Relaxed structures: In4GaP5

A uniaxial stress strained In4GaP5 along [001]. Positive strain is tensile. The atoms and the rest of the lattice relaxed, so that the only stress is the imposed one.

In4GaP5 (Imm2), -1.5% uniaxial strain along [001], relaxed in PBEsol (VASP):
{"group": "Imm2", "cell": {"a": 4.113, "b": 20.59, "c": 5.703}, "sites": [["Ga", "2a", 0, 0, 0.0032], ["In", "4d", 0, 0.1972, 0.9985], ["In", "4d", 0, 0.4038, 0.0012], ["P", "2b", 0, 0.5, 0.2811], ["P", "4d", 0, 0.0937, 0.2415], ["P", "4d", 0, 0.3003, 0.2417]]}

In4GaP5 (Imm2), +1.5% uniaxial strain along [001], relaxed in PBEsol (VASP):
{"group": "Imm2", "cell": {"a": 4.07, "b": 20.377, "c": 5.877}, "sites": [["Ga", "2a", 0, 0, 0.9966], ["In", "4d", 0, 0.1973, 0.0015], ["In", "4d", 0, 0.4038, 0.9989], ["P", "2b", 0, 0.5, 0.7197], ["P", "4d", 0, 0.0937, 0.7585], ["P", "4d", 0, 0.3003, 0.7579]]}

In4GaP5 (Imm2), +3% uniaxial strain along [001], relaxed in PBEsol (VASP):
{"group": "Imm2", "cell": {"a": 4.049, "b": 20.276, "c": 5.964}, "sites": [["Ga", "2a", 0, 0, 0.0035], ["In", "4d", 0, 0.1973, 0.9984], ["In", "4d", 0, 0.4038, 0.0011], ["P", "2b", 0, 0.5, 0.2801], ["P", "4d", 0, 0.0937, 0.2415], ["P", "4d", 0, 0.3002, 0.2423]]}

In4GaP5 (Imm2), +3% uniaxial strain along [001], other dimensions held, relaxed in PBEsol (VASP):
{"group": "Imm2", "cell": {"a": 4.091, "b": 20.481, "c": 5.964}, "sites": [["Ga", "2a", 0, 0, 0.996], ["In", "4d", 0, 0.1974, 0.0018], ["In", "4d", 0, 0.4038, 0.999], ["P", "2b", 0, 0.5, 0.7202], ["P", "4d", 0, 0.0938, 0.7585], ["P", "4d", 0, 0.3003, 0.7576]]}
